Crystal record: YW2CoO8 (P2)

The starting structure is Materials Project mp-1042205.

VASP relaxed the atoms and the lattice in PBE+U, with PBE PAW potentials (O, Co, Y_sv, W_sv), a 520 eV cutoff, Gaussian smearing of 0.05 eV, U = 3.32 eV on Co d, U = 6.2 eV on W d and 5×4×2 k-points along the computed cell's own vectors. r2SCAN was run once at that geometry, with no U, from the same starting spins. The spins are collinear and spin–orbit coupling is left out, so no moment has an orbital part. An atom's moment is the part within a sphere round it, so the atoms' moments needn't add up to the cell's. In a test, such moments on V to Ni lay typically 0.2 to 0.4 μB from measured ordered moments. In a test, a search of spin orders like the one below ended with antiparallel spins for three in four known antiferromagnets, and with parallel ones for seven in eight ferromagnets.

Computing times, on virtual CPUs of a shared server
Method | k-points | Work | Runs | Total CPU time
PBE+U (VASP) | 5×4×2 | 1 cell of 24 atoms, relaxed | 18 | 29 h
r2SCAN (VASP) | 5×4×2 | 1 cell of 24 atoms, fixed geometry | 1 | 2.7 h
A total includes any relaxation, mostly from another method's geometry, and further runs for band edges, spin states, other properties or references, whose cells and meshes can differ.

The PBE+U formation energy is against the pure elements, each relaxed by the same method but with no U on Co or W. It includes the fitted corrections of Wang et al. (2021) that the Materials Project uses: −0.687 eV for each O, −1.638 eV for each Co and −4.438 eV for each W. In a test on known compounds, such values lay typically 0.05 eV per atom from measured enthalpies, and over 0.18 in one case of ten. It doesn't show whether the crystal is stable against other compounds.

The crystal is monoclinic, P2 (No. 3), with a = 5.222 Å, b = 5.835 Å, c = 9.871 Å, β = 93.3°. These and the sites are of the conventional cell, and the computed one has 24 atoms.

Element | Site | Position | Spin moment in PBE+U (μB) | Spin moment in r2SCAN (μB)
O | 2e | 0.8460, 0.6456, 0.1143 | 0.02 | 0.03
O | 2e | 0.3327, 0.3603, 0.6097 | 0.01 | 0.02
O | 2e | 0.1933, 0.0908, 0.3624 | 0.02 | 0.02
O | 2e | 0.3018, 0.8981, 0.1399 | 0.02 | 0.03
O | 2e | 0.3737, 0.3834, 0.1248 | 0.05 | 0.04
O | 2e | 0.1320, 0.6222, 0.3673 | 0.02 | 0.02
O | 2e | 0.8278, 0.1171, 0.1532 | −0.01 | 0.00
O | 2e | 0.3101, 0.8859, 0.6533 | 0.01 | 0.01
Co | 1c | 1/2, 0.6686, 0 | 2.74 | 2.59
Co | 1b | 0, 0.3250, 1/2 | 2.70 | 2.55
Y | 1a | 0, 0.3307, 0 | −0.01 | −0.02
Y | 1d | 1/2, 0.6582, 1/2 | −0.02 | −0.02
W | 2e | 0.0001, 0.8407, 0.7547 | 0.01 | −0.07
W | 2e | 0.4943, 0.1654, 0.2535 | −0.84 | −0.61

Net spin moment of the 24-atom cell: PBE+U gives 4.00 μB, r2SCAN gives 4.00 μB
Formation energy: PBE+U gives −2.438 eV/atom
Volume: PBE+U gives 12.51 Å³ per atom

In PBE+U the state given has antiparallel spins that don't cancel, and a gap at the computed k-points. Its spins started with sizes of 4 μB on Co and 0.6 μB on some of the W. The crystal was first relaxed from a start with parallel spins, and two other patterns of signs were then tried at that geometry. The lower lay 16 meV per atom of Co or W below the first state, so it was relaxed in its turn and is the one given. The first had parallel spins, with a net moment of 8.00 μB for this cell. An order that wasn't tried may lie lower. The same was done from low starting moments on Co, which ended 51 meV per atom higher, with up to 2.0 μB on Co. The relaxation kept the symmetry of the atoms and their starting spins. Any distortions of under 0.02 Å were then averaged out.